Relaxed structures: As2Te3

In As2Te3, one As atom in 14 was replaced by Si, P or S. All runs used one cell of 35 atoms, in which the atoms and the lattice relaxed.

As2Te3 (P-1), relaxed in rVV10:
{"group": "P-1", "cell": {"a": 4.162, "b": 4.163, "c": 10.134, "alpha": 78.25, "beta": 78.24, "gamma": 60.04}, "sites": [["As", "2i", 0.3955, 0.3984, 0.808], ["Te", "1a", 0, 0, 0], ["Te", "2i", 0.2173, 0.2147, 0.3553]]}

Si substituting for As in As2Te3 (P-1), 1 in 14, relaxed in rVV10:
35
Lattice="-10.7703 2.0782 0.0106 7.1779 8.3007 -0.0179 -4.8465 4.1635 -9.8726" pbc="T T T"
Te -8.438 6.264 -9.865
Te -4.874 8.323 -9.861
Te -8.455 10.429 -9.866
Te -4.874 12.499 -9.873
Te -4.885 4.226 -9.84
As -13.27 6.199 -7.956
Si -5.998 6.194 -7.956
As -9.579 8.253 -8.003
As -2.434 8.325 -7.962
As -5.991 10.312 -8.013
As 1.182 10.355 -7.95
As -2.428 12.489 -7.982
Te -7.207 4.263 -6.395
Te -10.843 6.266 -6.361
Te -3.737 6.261 -6.394
Te -7.202 8.247 -6.422
Te -0.064 8.329 -6.359
Te -3.646 10.41 -6.369
Te 3.516 10.393 -6.359
Te -1.215 2.106 -3.543
Te -4.81 4.165 -3.495
Te -8.402 6.236 -3.477
Te -1.218 6.256 -3.515
Te -4.81 8.317 -3.53
Te 2.384 8.305 -3.532
Te -1.212 10.392 -3.536
As 4.779 8.271 -2.001
As -9.535 4.086 -1.896
As -2.384 4.161 -1.947
As -5.996 6.193 -1.865
As -2.392 8.301 -1.905
As -5.925 2.061 -1.829
As 1.212 6.165 -1.821
Te -7.195 4.168 -0.018
Te 3.563 6.247 -0.017

P substituting for As in As2Te3 (P-1), 1 in 14, relaxed in rVV10:
35
Lattice="-10.8113 2.0847 0.0306 7.2054 8.3275 -0.0182 -4.8487 4.1633 -9.8606" pbc="T T T"
Te -1.25 10.397 -9.863
Te -12.044 8.34 -9.827
Te -8.467 10.427 -9.836
Te -4.852 12.497 -9.797
As -13.324 6.148 -7.988
As -9.714 8.302 -8.024
As -2.436 8.374 -8.037
As 1.215 10.348 -8.05
As -5.931 10.372 -7.997
As -2.474 12.597 -8.007
P -6.044 6.243 -7.548
Te -10.874 6.256 -6.366
Te -0.035 8.323 -6.402
Te -3.619 10.423 -6.381
Te -7.243 12.462 -6.372
Te -7.221 4.23 -6.312
Te -3.708 6.235 -6.325
Te -7.203 8.274 -6.316
Te -12.022 4.174 -3.533
Te -4.81 4.172 -3.475
Te -1.201 6.25 -3.518
Te -8.417 6.254 -3.464
Te -4.82 8.345 -3.473
Te 2.39 8.345 -3.52
Te -1.223 10.417 -3.517
As -9.601 4.119 -1.991
As -2.377 4.206 -2.024
As 4.746 8.331 -2.02
As -5.831 2.096 -1.803
As 1.128 6.083 -1.824
As -6.011 6.252 -1.775
As -2.512 8.481 -1.818
Te -10.811 2.098 0.007
Te -3.597 2.084 -0.008
Te -0.009 4.162 -0.016

P substituting for As in As2Te3 (P-1), 1 in 14, relaxed in r2SCAN+D3(BJ):
35
Lattice="-10.512 2.0265 0.0276 7.0055 8.0929 -0.008 -4.7192 4.0381 -9.9416" pbc="T T T"
Te -11.722 8.093 -9.897
Te -8.229 10.118 -9.911
Te -1.214 10.103 -9.94
Te -4.715 12.134 -9.872
As -9.477 8.088 -8.162
As -2.388 8.113 -8.167
As 1.168 10.049 -8.189
As -12.931 5.964 -8.115
As -5.785 10.078 -8.101
As -2.418 12.223 -8.133
P -5.879 6.067 -7.634
Te -0.04 8.078 -6.553
Te -10.582 6.066 -6.527
Te -3.593 6.06 -6.458
Te -3.52 10.126 -6.532
Te -7.041 12.094 -6.524
Te -7.018 4.097 -6.445
Te -7.007 8.04 -6.438
Te -1.179 2.025 -3.487
Te -1.145 6.059 -3.452
Te -4.672 4.059 -3.41
Te -8.176 6.079 -3.401
Te -4.692 8.107 -3.392
Te 2.332 8.128 -3.436
Te -1.213 10.121 -3.448
As -9.352 4.012 -1.959
As -2.312 4.085 -1.984
As 4.605 8.095 -1.922
As -5.656 2.025 -1.756
As 1.083 5.9 -1.782
As -2.451 8.267 -1.773
As -5.835 6.085 -1.737
Te -10.521 2.046 -0.008
Te -3.484 2.03 -0.024
Te -0.006 4.028 -0.02

S substituting for As in As2Te3 (P-1), 1 in 14, relaxed in rVV10:
35
Lattice="-10.9552 2.2282 0.0565 7.1989 8.3686 -0.0503 -4.9199 4.288 -9.6092" pbc="T T T"
Te -8.614 6.492 -9.572
As 1.285 10.413 -7.852
As -2.557 12.768 -7.83
As -13.335 6.31 -7.709
As -2.514 8.428 -7.68
As -9.703 8.564 -7.695
As -6.089 10.449 -7.714
S -6.008 6.033 -7.462
Te -7.342 4.377 -6.18
Te -0.139 8.55 -6.188
Te 3.499 10.558 -6.192
Te -10.994 6.434 -6.133
Te -7.514 8.683 -6.056
Te -3.796 10.622 -6.142
Te -3.622 6.352 -5.885
Te -1.414 6.371 -3.746
Te -1.31 2.168 -3.544
Te 2.259 8.486 -3.467
Te -5.069 8.603 -3.484
Te -1.368 10.687 -3.504
Te -5.006 4.31 -3.432
Te -8.595 6.452 -3.404
As -2.454 4.309 -2.15
As 4.732 8.456 -2.021
As -2.661 8.704 -1.969
As -9.615 4.306 -1.799
As -6.089 6.333 -1.779
As -5.931 2.082 -1.655
As 1.277 6.109 -1.669
Te -3.744 10.55 -0.107
Te -0.149 4.246 -0.007
Te -7.423 4.395 0.018
Te 3.479 6.323 -0.045
Te -3.754 6.41 -0.004
Te -0.176 8.503 -0.025
